Computed properties of Hg5ZnSe5Te (P3)

Hg5ZnSe5Te was modelled from Cd5ZnSe5Te (P3; itself made from CdSe by substitution) by replacing Cd by Hg.

We optimised the atoms and lattice with plane-wave r2SCAN in VASP, keeping the symmetry. We then ran the hybrid ωB97X (VASP) on the result. For comparison we relaxed it with PBEsol (Quantum ESPRESSO) and the machine-learned potential PET-OMat-S.

Computing times, on virtual CPUs of a shared Intel Xeon server
Method | k-points | One run
r2SCAN (VASP) | 4×4×3 | not given
r2SCAN (GPAW) | 4×4×3 | 17 min on 8 CPUs
PBEsol (Quantum ESPRESSO) | 4×4×3 | not given
ωB97X (VASP) | 2×2×2 | not given
PET-OMat-S | n/a | under 1 s on 1 CPU
One run is the wall time to compute the 12-atom cell from scratch, at fixed geometry with those k-points, plus any analysis of its bands, orbitals and charges, which differs between methods.

Spin-orbit coupling is left out of the properties listed below, though the crystal holds Hg and Te. ωB97X is a long-range-corrected hybrid that was fitted to molecules, and leaves out a solid's screening. ωB97X typically makes a semiconductor's gap 4.2 eV too wide.

Method | Band gap (eV) | Formation energy (eV/atom) | Volume per atom (Å³) | Bulk modulus (GPa)
r2SCAN | 0.00 | −0.312 | 29.32 | n/a
PBEsol | 0.00 | −0.238 | 28.59 | n/a
PET-OMat-S | n/a | −0.258 | 30.45 | 41
ωB97X | 4.13 | n/a | n/a | n/a

It has no band gap in r2SCAN.

At 0 K, PET-OMat-S finds no imaginary vibration at the zone centre.

data_Hg5ZnSe5Te
_symmetry_space_group_name_H-M 'P3'
_symmetry_Int_Tables_number 143
_cell_length_a 7.539
_cell_length_b 7.539
_cell_length_c 7.147
_cell_angle_alpha 90
_cell_angle_beta 90
_cell_angle_gamma 120
loop_
_atom_site_label
_atom_site_fract_x
_atom_site_fract_y
_atom_site_fract_z
Zn1 0 0 0.9965
Se1 0.313 0.3087 0.8821
Se2 0 0 0.3441
Se3 0.6667 0.3333 0.3781
Hg1 0.3247 0.3104 0.5078
Hg2 0.3333 0.6667 0.9856
Hg3 0.6667 0.3333 0.0013
Te1 0.3333 0.6667 0.3799

Zn has 4 Se at 2.48 Å.